Relaxed structures: In7Te10

In In7Te10, one Te atom in 20 (site 2 of 5) was replaced by Sb or I. All runs used one cell of 34 atoms, in which the atoms and the lattice relaxed.

Sb substituting for Te (site 2 of 5) in In7Te10 (R32), 1 in 20, relaxed in PBEsol:
{"group": "C2", "cell": {"a": 15.244, "b": 14.862, "c": 10.743, "beta": 91.41}, "sites": [["In", "4c", 0.0368, 0.2106, 0.33], ["In", "4c", 0.0399, 0.7056, 0.8218], ["In", "4c", 0.0736, 0.486, 0.4262], ["In", "4c", 0.1314, 0.0216, 0.572], ["In", "4c", 0.1999, 0.6302, 0.1194], ["In", "4c", 0.2444, 0.577, 0.7492], ["In", "4c", 0.245, 0.3534, 0.1626], ["Sb", "2a", 0, 0.8378, 0], ["Te", "2b", 0, 0.9054, 0.5], ["Te", "4c", 0.0649, 0.3782, 0.2072], ["Te", "4c", 0.086, 0.0828, 0.1582], ["Te", "4c", 0.105, 0.6625, 0.3387], ["Te", "4c", 0.1091, 0.5395, 0.9229], ["Te", "4c", 0.135, 0.2109, 0.5602], ["Te", "4c", 0.1542, 0.0159, 0.8352], ["Te", "4c", 0.1775, 0.7443, 0.6509], ["Te", "4c", 0.1998, 0.8176, 0.0789], ["Te", "4c", 0.2305, 0.4423, 0.5606]]}

I substituting for Te (site 2 of 5) in In7Te10 (R32), 1 in 20, relaxed in PBEsol:
{"group": "C2", "cell": {"a": 15.351, "b": 14.758, "c": 10.641, "beta": 92.88}, "sites": [["I", "2a", 0, 0.8307, 0], ["In", "4c", 0.0347, 0.2093, 0.3268], ["In", "4c", 0.0462, 0.7123, 0.799], ["In", "4c", 0.0734, 0.4999, 0.428], ["In", "4c", 0.1336, 0.0119, 0.5728], ["In", "4c", 0.2144, 0.6406, 0.1186], ["In", "4c", 0.2227, 0.3479, 0.1479], ["In", "4c", 0.2498, 0.0757, 0.2448], ["Te", "2b", 0, 0.8962, 0.5], ["Te", "4c", 0.0503, 0.3837, 0.2162], ["Te", "4c", 0.0796, 0.0814, 0.153], ["Te", "4c", 0.1128, 0.5524, 0.9267], ["Te", "4c", 0.1146, 0.6741, 0.3324], ["Te", "4c", 0.1326, 0.2034, 0.5638], ["Te", "4c", 0.163, 0.9991, 0.8372], ["Te", "4c", 0.1945, 0.7475, 0.6524], ["Te", "4c", 0.2037, 0.3052, 0.8968], ["Te", "4c", 0.2274, 0.4422, 0.5648]]}
